Relaxed structures from a DFT study of interstitial Ta in Al2O3 (R-3c)

They can include metastable forms and reference structures, such as a clean host or a free molecule. Learned potentials proposed many of the starting structures, and made any amorphous part.

A periodic cell (Al32O48Ta, charge -3), relaxed in DD-RSH-CAM:
81
Lattice="-4.7595 -8.2436 0 -9.5189 0 0 -4.7595 -2.7479 -8.6638" pbc="T T T"
O -9.793 -10.001 -8.458
Al -11.581 -9.72 -8.497
Al -14.157 -8.244 -8.472
Al -7.144 -4.174 -8.429
Al -11.87 -4.07 -8.399
O -13.278 -9.594 -7.57
O -15.729 -8.288 -7.619
O -13.503 -6.703 -7.631
O -8.802 -6.739 -7.619
O -6.201 -5.515 -7.58
O -8.777 -4.251 -7.579
O -13.535 -4.178 -7.55
O -10.998 -2.684 -7.587
O -11.153 -8.275 -7.475
O -10.973 -5.446 -7.535
O -17.649 -9.589 -7.309
O -6.609 -2.826 -7.317
Al -7.139 -6.935 -6.942
Al -4.647 -2.553 -6.884
Al -11.906 -6.826 -6.742
Al -9.443 -2.744 -6.736
Al -9.498 -5.496 -6.272
Al -14.271 -5.416 -6.267
Al -11.912 -9.613 -6.1
Al -16.544 -9.649 -6.038
O -10.199 -9.712 -5.466
O -7.888 -8.063 -5.507
O -15.116 -6.874 -5.495
O -12.581 -5.567 -5.483
O -14.907 -9.74 -5.421
O -12.591 -8.119 -5.416
O -10.393 -6.848 -5.396
O -7.838 -5.575 -5.443
O -10.226 -4.016 -5.412
O -8.091 -2.727 -5.373
O -5.48 -4.021 -5.339
O -12.775 -2.764 -5.315
Al -9.484 -8.257 -4.57
Al -11.876 -4.135 -4.554
Al -7.178 -4.061 -4.56
Al -14.234 -8.215 -4.391
Al -7.033 -6.922 -4.448
Al -11.785 -6.853 -4.159
Al -4.784 -2.785 -4.103
Al -9.54 -2.701 -4.079
O -6.439 -8.514 -3.581
O -13.346 -6.924 -3.46
O -10.969 -8.218 -3.259
O -11.161 -5.369 -3.269
O -8.659 -4.044 -3.299
O -6.452 -2.655 -3.277
O -8.806 -1.254 -3.262
O -4.082 -1.286 -3.298
O -8.867 -6.972 -3.238
O -6.444 -4.974 -3.225
O -3.845 -4.168 -3.235
O -11.185 -2.902 -3.243
Al -4.814 -5.698 -2.702
Al -9.549 -5.38 -2.423
Al -2.409 -1.436 -2.437
Al -7.23 -1.255 -2.396
Ta -6.967 -6.814 -2.14
Al -9.594 -8.237 -1.93
Al -11.971 -4.17 -1.911
Al -7.083 -3.937 -1.907
Al -14.413 -8.054 -1.347
O -7.978 -8.541 -1.163
O -8.169 -5.267 -1.191
O -10.213 -6.729 -1.074
O -10.306 -4.193 -1.113
O -3.123 -2.686 -1.08
O -7.897 -2.537 -1.071
O -5.714 -1.322 -1.07
O -12.581 -8.297 -1.024
O -12.783 -5.506 -0.997
O -5.543 -3.969 -1.006
O -10.468 -1.456 -0.998
Al -9.517 -2.779 -0.244
Al -4.759 -2.646 -0.215
Al -11.812 -6.809 -0.093
Al -4.908 -5.41 -0.071

A periodic cell (Al32O48Ta, charge +4, net moment 1 μB), relaxed in DD-RSH-CAM:
81
Lattice="-4.7595 -8.2436 0 -9.5189 0 0 -4.7595 -2.7479 -8.6638" pbc="T T T"
Al -14.223 -8.252 -8.444
Al -11.885 -4.184 -8.426
Al -7.096 -4.163 -8.442
O -13.304 -9.641 -7.569
O -15.934 -8.33 -7.635
O -11.024 -8.322 -7.559
O -13.55 -6.782 -7.58
O -10.928 -5.547 -7.562
O -6.168 -5.491 -7.595
O -13.517 -4.278 -7.577
O -8.747 -4.34 -7.586
O -11.11 -2.68 -7.626
O -6.4 -2.64 -7.569
O -8.706 -9.565 -7.519
O -8.79 -6.951 -7.549
Al -11.952 -6.85 -6.756
Al -7.064 -6.793 -6.788
Al -9.389 -2.856 -6.777
Al -4.799 -2.889 -6.751
Al -9.561 -8.252 -6.477
Al -14.258 -5.532 -6.259
Ta -16.498 -9.663 -6.156
Al -11.955 -9.676 -6.22
Al -9.515 -5.46 -6.228
O -14.814 -9.74 -5.377
O -10.24 -9.61 -5.427
O -8.101 -8.151 -5.361
O -12.581 -8.143 -5.423
O -10.343 -6.966 -5.422
O -15.237 -6.94 -5.435
O -12.59 -5.666 -5.416
O -7.86 -5.661 -5.437
O -10.236 -4.001 -5.43
O -5.491 -4.035 -5.422
O -12.907 -2.847 -5.387
O -8.035 -2.818 -5.419
Al -11.869 -4.191 -4.553
Al -7.12 -4.166 -4.577
Al -14.205 -8.224 -4.522
Al -9.53 -8.279 -4.165
Al -11.89 -6.903 -4.072
Al -7.135 -6.867 -4.057
Al -9.454 -2.797 -4.029
Al -4.74 -2.827 -4.037
O -6.227 -8.291 -3.302
O -13.537 -7.022 -3.28
O -11.123 -5.428 -3.278
O -6.392 -5.399 -3.29
O -3.786 -4.176 -3.271
O -11.149 -2.887 -3.279
O -6.391 -2.874 -3.265
O -10.987 -8.238 -3.151
O -8.555 -4.169 -3.245
O -8.759 -1.28 -3.224
O -4.034 -1.335 -3.167
O -8.744 -7.015 -3.148
Al -4.743 -5.53 -2.578
Al -9.489 -5.512 -2.393
Al -7.125 -1.417 -2.382
Al -2.344 -1.421 -2.396
Al -14.254 -8.304 -1.917
Al -11.857 -4.149 -1.936
Al -7.126 -4.147 -1.935
Al -9.484 -8.284 -1.73
O -5.495 -6.8 -1.152
O -12.778 -5.568 -1.157
O -5.442 -4.247 -1.159
O -10.209 -4.27 -1.103
O -7.834 -2.666 -1.078
O -3.083 -2.705 -1.061
O -10.427 -1.408 -1.09
O -12.624 -8.374 -1.043
O -7.834 -8.421 -1.037
O -10.183 -6.769 -1.048
O -8.003 -5.52 -1.046
O -5.678 -1.409 -1.043
Al -11.824 -6.9 -0.345
Al -7.118 -6.933 -0.259
Al -9.492 -2.779 -0.268
Al -4.751 -2.772 -0.27
Al -4.732 -5.533 -0.129

A periodic cell (Al32O48Ta, charge +4, atomic moments summing to 0.8 μB), relaxed in r2SCAN:
81
Lattice="-4.7595 -8.2436 0 -9.5189 0 0 -4.7595 -2.7479 -8.6638" pbc="T T T"
Al -9.548 -2.774 -8.646
Al -9.542 -8.208 -8.42
Al -11.979 -4.137 -8.388
Al -7.105 -4.14 -8.392
Ta -14.225 -8.075 -8.31
O -8.619 -9.606 -7.587
O -16.056 -8.38 -7.566
O -11.25 -8.344 -7.601
O -8.818 -6.7 -7.581
O -13.44 -6.563 -7.553
O -6.199 -5.496 -7.596
O -10.961 -5.442 -7.588
O -13.599 -4.168 -7.587
O -8.821 -4.1 -7.581
O -11.068 -2.683 -7.585
O -6.455 -2.605 -7.602
O -13.482 -9.811 -7.52
Al -11.836 -6.813 -6.688
Al -7.18 -6.812 -6.722
Al -4.792 -2.708 -6.743
Al -9.557 -2.745 -6.327
Al -16.717 -9.573 -6.206
Al -11.899 -9.613 -6.223
Al -9.537 -5.47 -6.236
Al -14.29 -5.408 -6.196
O -10.255 -9.705 -5.456
O -12.681 -8.114 -5.472
O -15.206 -6.842 -5.455
O -7.884 -8.067 -5.441
O -10.465 -6.835 -5.439
O -12.63 -5.569 -5.395
O -7.878 -5.541 -5.443
O -5.517 -3.951 -5.413
O -12.825 -2.732 -5.433
O -15.078 -9.694 -5.33
O -10.251 -4.031 -5.309
O -8.065 -2.689 -5.308
Al -9.536 -8.213 -4.741
Al -14.304 -8.191 -4.561
Al -7.139 -4.088 -4.552
Al -11.931 -4.091 -4.542
Al -11.938 -6.819 -4.085
Al -7.141 -6.819 -4.106
Al -4.775 -2.723 -4.102
Al -9.536 -2.701 -3.896
O -11.021 -8.233 -3.325
O -13.569 -6.948 -3.256
O -8.829 -6.905 -3.33
O -6.42 -5.339 -3.268
O -4.014 -1.219 -3.331
O -6.264 -8.183 -3.227
O -11.189 -5.375 -3.202
O -8.578 -4.068 -3.209
O -3.853 -4.077 -3.242
O -11.199 -2.837 -3.207
O -6.397 -2.797 -3.212
O -8.826 -1.199 -3.206
Al -9.513 -5.427 -2.491
Al -4.774 -5.458 -2.432
Al -7.179 -1.328 -2.426
Al -2.397 -1.349 -2.436
Al -9.54 -8.201 -2.298
Al -14.29 -8.185 -1.944
Al -11.951 -4.075 -1.926
Al -7.123 -4.072 -1.945
O -12.624 -8.344 -1.073
O -8.032 -8.263 -1.06
O -5.461 -6.722 -1.093
O -8.039 -5.517 -1.14
O -12.845 -5.441 -1.079
O -10.263 -4.156 -1.123
O -5.516 -4.224 -1.08
O -7.865 -2.584 -1.075
O -3.135 -2.568 -1.061
O -10.511 -1.281 -1.09
O -5.585 -1.268 -1.069
O -10.26 -6.877 -1.035
Al -12.035 -6.829 -0.262
Al -7.041 -6.843 -0.288
Al -4.775 -2.805 -0.259
Al -9.548 -2.586 -0.286

A periodic cell (Al32O48Ta, charge -2, atomic moments summing to 0.7 μB), relaxed in r2SCAN:
81
Lattice="-4.7595 -8.2436 0 -9.5189 0 0 -4.7595 -2.7479 -8.6638" pbc="T T T"
O -9.878 -10.18 -8.513
Al -11.649 -9.787 -8.495
Al -14.178 -8.254 -8.485
Al -9.524 -8.316 -8.487
Al -7.188 -4.215 -8.436
Al -11.891 -4.107 -8.436
O -13.325 -9.608 -7.574
O -15.766 -8.319 -7.623
O -8.809 -6.761 -7.637
O -13.524 -6.74 -7.626
O -10.999 -5.5 -7.598
O -6.213 -5.532 -7.603
O -8.843 -4.269 -7.611
O -13.543 -4.222 -7.591
O -11.102 -2.659 -7.592
O -11.143 -8.343 -7.467
O -8.28 -9.442 -7.413
O -6.686 -2.88 -7.282
Al -7.139 -6.925 -6.921
Al -4.73 -2.644 -6.876
Al -11.915 -6.859 -6.751
Al -9.496 -2.755 -6.748
Al -14.279 -5.453 -6.277
Al -9.542 -5.495 -6.306
Al -16.582 -9.61 -6.173
Al -11.948 -9.622 -6.103
O -10.238 -9.725 -5.455
O -7.927 -8.062 -5.523
O -15.187 -6.857 -5.484
O -12.604 -5.573 -5.49
O -7.882 -5.551 -5.494
O -14.958 -9.731 -5.441
O -12.641 -8.117 -5.419
O -10.44 -6.853 -5.428
O -10.259 -4.018 -5.442
O -5.464 -3.997 -5.407
O -12.797 -2.734 -5.405
O -8.129 -2.723 -5.357
Al -9.532 -8.254 -4.602
Al -11.902 -4.118 -4.597
Al -7.157 -4.068 -4.614
Al -14.28 -8.21 -4.452
Al -7.159 -6.859 -4.441
Al -11.871 -6.847 -4.146
Al -4.771 -2.768 -4.131
Al -9.542 -2.709 -4.089
O -6.428 -8.428 -3.587
O -13.472 -6.888 -3.437
O -6.375 -5.144 -3.359
O -11.007 -8.237 -3.283
O -8.891 -6.969 -3.304
O -11.179 -5.374 -3.283
O -8.629 -4.08 -3.305
O -3.832 -4.122 -3.263
O -11.182 -2.89 -3.272
O -6.446 -2.741 -3.291
O -4.076 -1.276 -3.298
O -8.837 -1.24 -3.251
Al -4.748 -5.57 -2.475
Al -9.555 -5.42 -2.444
Al -2.382 -1.427 -2.447
Al -7.232 -1.299 -2.42
Ta -6.953 -6.852 -2.137
Al -9.591 -8.281 -1.961
Al -7.099 -4.002 -1.968
Al -11.942 -4.151 -1.949
Al -14.391 -8.109 -1.45
O -8.154 -5.296 -1.189
O -7.975 -8.541 -1.133
O -12.579 -8.318 -1.064
O -10.215 -6.763 -1.107
O -12.805 -5.532 -1.078
O -10.305 -4.224 -1.119
O -5.498 -4.135 -1.101
O -3.137 -2.705 -1.096
O -7.897 -2.582 -1.107
O -10.489 -1.491 -1.055
O -5.72 -1.374 -1.1
Al -9.522 -2.79 -0.26
Al -4.787 -2.744 -0.267
Al -11.822 -6.84 -0.172
